Relaxed structures: NbSnS2

Hydrostatic pressure was applied to NbSnS2. The atoms and the lattice relaxed at each pressure.

NbSnS2 (P63/mmc), at 1.5 GPa, relaxed in r2SCAN (VASP):
{"group": "P6_3/mmc", "cell": {"a": 3.318, "c": 17.319}, "sites": [["Nb", "2c", "1/3", "2/3", 0.25], ["S", "4e", 0, 0, 0.1602], ["Sn", "2a", 0, 0, 0]]}

NbSnS2 (P63/mmc), at 1.5 GPa, relaxed in PBEsol (VASP):
{"group": "P6_3/mmc", "cell": {"a": 3.274, "c": 17.228}, "sites": [["Nb", "2c", "1/3", "2/3", 0.25], ["S", "4e", 0, 0, 0.1596], ["Sn", "2a", 0, 0, 0]]}

NbSnS2 (P63/mmc), at 3 GPa, relaxed in r2SCAN (VASP):
{"group": "P6_3/mmc", "cell": {"a": 3.299, "c": 17.235}, "sites": [["Nb", "2c", "1/3", "2/3", 0.25], ["S", "4e", 0, 0, 0.1596], ["Sn", "2a", 0, 0, 0]]}

NbSnS2 (P63/mmc), at 3 GPa, relaxed in PBEsol (VASP):
{"group": "P6_3/mmc", "cell": {"a": 3.256, "c": 17.148}, "sites": [["Nb", "2c", "1/3", "2/3", 0.25], ["S", "4e", 0, 0, 0.159], ["Sn", "2a", 0, 0, 0]]}

NbSnS2 (P63/mmc), at 4.5 GPa, relaxed in r2SCAN (VASP):
{"group": "P6_3/mmc", "cell": {"a": 3.281, "c": 17.157}, "sites": [["Nb", "2c", "1/3", "2/3", 0.25], ["S", "4e", 0, 0, 0.1591], ["Sn", "2a", 0, 0, 0]]}

NbSnS2 (P63/mmc), at 4.5 GPa, relaxed in PBEsol (VASP):
{"group": "P6_3/mmc", "cell": {"a": 3.238, "c": 17.073}, "sites": [["Nb", "2c", "1/3", "2/3", 0.25], ["S", "4e", 0, 0, 0.1585], ["Sn", "2a", 0, 0, 0]]}

NbSnS2 (P63/mmc), at 6 GPa, relaxed in r2SCAN (VASP):
{"group": "P6_3/mmc", "cell": {"a": 3.264, "c": 17.088}, "sites": [["Nb", "2c", "1/3", "2/3", 0.25], ["S", "4e", 0, 0, 0.1586], ["Sn", "2a", 0, 0, 0]]}

NbSnS2 (P63/mmc), at 6 GPa, relaxed in PBEsol (VASP):
{"group": "P6_3/mmc", "cell": {"a": 3.222, "c": 17.009}, "sites": [["Nb", "2c", "1/3", "2/3", 0.25], ["S", "4e", 0, 0, 0.158], ["Sn", "2a", 0, 0, 0]]}
